Relaxed structures: Ag3SbTe4

In Ag3SbTe4, a fraction x of the Ag atoms was replaced by Cu. Every composition used one cell of 8 atoms with 3 of these sites, and the atoms and the lattice relaxed.

Ag3SbTe4 (C2/m), relaxed in MS0 (VASP):
{"group": "C2/m", "cell": {"a": 11.601, "b": 8.304, "c": 4.302, "beta": 91.0}, "sites": [["Ag", "2a", 0, 0, 0], ["Ag", "4f", 0.25, 0.25, 0.5], ["Sb", "2b", 0, 0.5, 0], ["Te", "4h", 0, 0.2394, 0.5], ["Te", "4i", 0.242, 0, 0.9104]]}

Ag3SbTe4 (C2/m), relaxed in HSE06 (our DFT code):
{"group": "C2/m", "cell": {"a": 11.703, "b": 8.464, "c": 4.327, "beta": 91.35}, "sites": [["Ag", "2a", 0, 0, 0], ["Ag", "4f", 0.25, 0.25, 0.5], ["Sb", "2b", 0, 0.5, 0], ["Te", "4h", 0, 0.2466, 0.5], ["Te", "4i", 0.2445, 0, 0.9089]]}

Ag3SbTe4 (C2/m), relaxed in HSE12 (our DFT code):
{"group": "C2/m", "cell": {"a": 11.682, "b": 8.472, "c": 4.333, "beta": 91.52}, "sites": [["Ag", "2a", 0, 0, 0], ["Ag", "4f", 0.25, 0.25, 0.5], ["Sb", "2b", 0, 0.5, 0], ["Te", "4h", 0, 0.2478, 0.5], ["Te", "4i", 0.2447, 0, 0.9054]]}

Ag3SbTe4 (C2/m), relaxed in LDA (CP2K):
{"group": "C2/m", "cell": {"a": 11.627, "b": 8.236, "c": 4.203, "beta": 90.41}, "sites": [["Ag", "2a", 0, 0, 0], ["Ag", "4f", 0.25, 0.25, 0.5], ["Sb", "2b", 0, 0.5, 0], ["Te", "4h", 0, 0.2378, 0.5], ["Te", "4i", 0.2434, 0, 0.9528]]}

CuAg2SbTe4 (Cmmm), unstable to distortion according to a learned potential, relaxed in PBEsol (our DFT code):
{"group": "Cmmm", "cell": {"a": 8.163, "b": 11.513, "c": 4.085}, "sites": [["Ag", "4f", 0.25, 0.25, 0.5], ["Cu", "2a", 0, 0, 0], ["Sb", "2b", 0, 0.5, 0], ["Te", "4h", 0.2243, 0, 0.5], ["Te", "4i", 0, 0.2368, 0]]}

CuAg2SbTe4 (Cmmm), unstable to distortion according to a learned potential, relaxed in MS0 (VASP):
{"group": "Cmmm", "cell": {"a": 8.167, "b": 11.519, "c": 4.079}, "sites": [["Ag", "4f", 0.25, 0.25, 0.5], ["Cu", "2a", 0, 0, 0], ["Sb", "2b", 0, 0.5, 0], ["Te", "4h", 0.223, 0, 0.5], ["Te", "4i", 0, 0.2365, 0]]}

CuAg2SbTe4 (Cmmm), unstable to distortion according to a learned potential, relaxed in HSE06 (our DFT code):
{"group": "Cmmm", "cell": {"a": 8.245, "b": 11.609, "c": 4.174}, "sites": [["Ag", "4f", 0.25, 0.25, 0.5], ["Cu", "2a", 0, 0, 0], ["Sb", "2b", 0, 0.5, 0], ["Te", "4h", 0.2319, 0, 0.5], ["Te", "4i", 0, 0.2395, 0]]}

CuAg2SbTe4 (Cmmm), unstable to distortion according to a learned potential, relaxed in HSE12 (our DFT code):
{"group": "Cmmm", "cell": {"a": 8.246, "b": 11.6, "c": 4.176}, "sites": [["Ag", "4f", 0.25, 0.25, 0.5], ["Cu", "2a", 0, 0, 0], ["Sb", "2b", 0, 0.5, 0], ["Te", "4h", 0.2334, 0, 0.5], ["Te", "4i", 0, 0.2401, 0]]}

CuAg2SbTe4 (Cmmm), unstable to distortion according to a learned potential, relaxed in LDA (CP2K):
{"group": "Cmmm", "cell": {"a": 8.155, "b": 11.487, "c": 4.08}, "sites": [["Ag", "4f", 0.25, 0.25, 0.5], ["Cu", "2a", 0, 0, 0], ["Sb", "2b", 0, 0.5, 0], ["Te", "4h", 0.2248, 0, 0.5], ["Te", "4i", 0, 0.2369, 0]]}

Cu2AgSbTe4 (C2/m), unstable to distortion according to a learned potential, relaxed in PBEsol (our DFT code):
{"group": "C2/m", "cell": {"a": 11.25, "b": 8.068, "c": 4.311, "beta": 90.64}, "sites": [["Ag", "2a", 0, 0, 0], ["Cu", "4f", 0.25, 0.25, 0.5], ["Sb", "2b", 0, 0.5, 0], ["Te", "4h", 0, 0.2393, 0.5], ["Te", "4i", 0.2416, 0, 0.8594]]}

Cu2AgSbTe4 (C2/m), unstable to distortion according to a learned potential, relaxed in MS0 (VASP):
{"group": "C2/m", "cell": {"a": 11.216, "b": 8.128, "c": 4.337, "beta": 90.57}, "sites": [["Ag", "2a", 0, 0, 0], ["Cu", "4f", 0.25, 0.25, 0.5], ["Sb", "2b", 0, 0.5, 0], ["Te", "4h", 0, 0.2395, 0.5], ["Te", "4i", 0.2406, 0, 0.8476]]}

Cu2AgSbTe4 (C2/m), unstable to distortion according to a learned potential, relaxed in HSE06 (our DFT code):
{"group": "C2/m", "cell": {"a": 11.326, "b": 8.27, "c": 4.369, "beta": 91.34}, "sites": [["Ag", "2a", 0, 0, 0], ["Cu", "4f", 0.25, 0.25, 0.5], ["Sb", "2b", 0, 0.5, 0], ["Te", "4h", 0, 0.2458, 0.5], ["Te", "4i", 0.2423, 0, 0.8461]]}

Cu3SbTe4 (C2/m), unstable to distortion according to a learned potential, relaxed in MS0 (VASP):
{"group": "C2/m", "cell": {"a": 11.087, "b": 8.02, "c": 4.123, "beta": 91.37}, "sites": [["Cu", "2a", 0, 0, 0], ["Cu", "4f", 0.25, 0.25, 0.5], ["Sb", "2b", 0, 0.5, 0], ["Te", "4h", 0, 0.2251, 0.5], ["Te", "4i", 0.2353, 0, 0.1176]]}

Cu3SbTe4 (C2/m), unstable to distortion according to a learned potential, relaxed in HSE06 (our DFT code):
{"group": "C2/m", "cell": {"a": 11.158, "b": 8.106, "c": 4.244, "beta": 90.89}, "sites": [["Cu", "2a", 0, 0, 0], ["Cu", "4f", 0.25, 0.25, 0.5], ["Sb", "2b", 0, 0.5, 0], ["Te", "4h", 0, 0.2333, 0.5], ["Te", "4i", 0.2363, 0, 0.1304]]}

Cu3SbTe4 (C2/m), unstable to distortion according to a learned potential, relaxed in HSE12 (our DFT code):
{"group": "C2/m", "cell": {"a": 11.148, "b": 8.114, "c": 4.244, "beta": 90.71}, "sites": [["Cu", "2a", 0, 0, 0], ["Cu", "4f", 0.25, 0.25, 0.5], ["Sb", "2b", 0, 0.5, 0], ["Te", "4h", 0, 0.2347, 0.5], ["Te", "4i", 0.2367, 0, 0.1322]]}
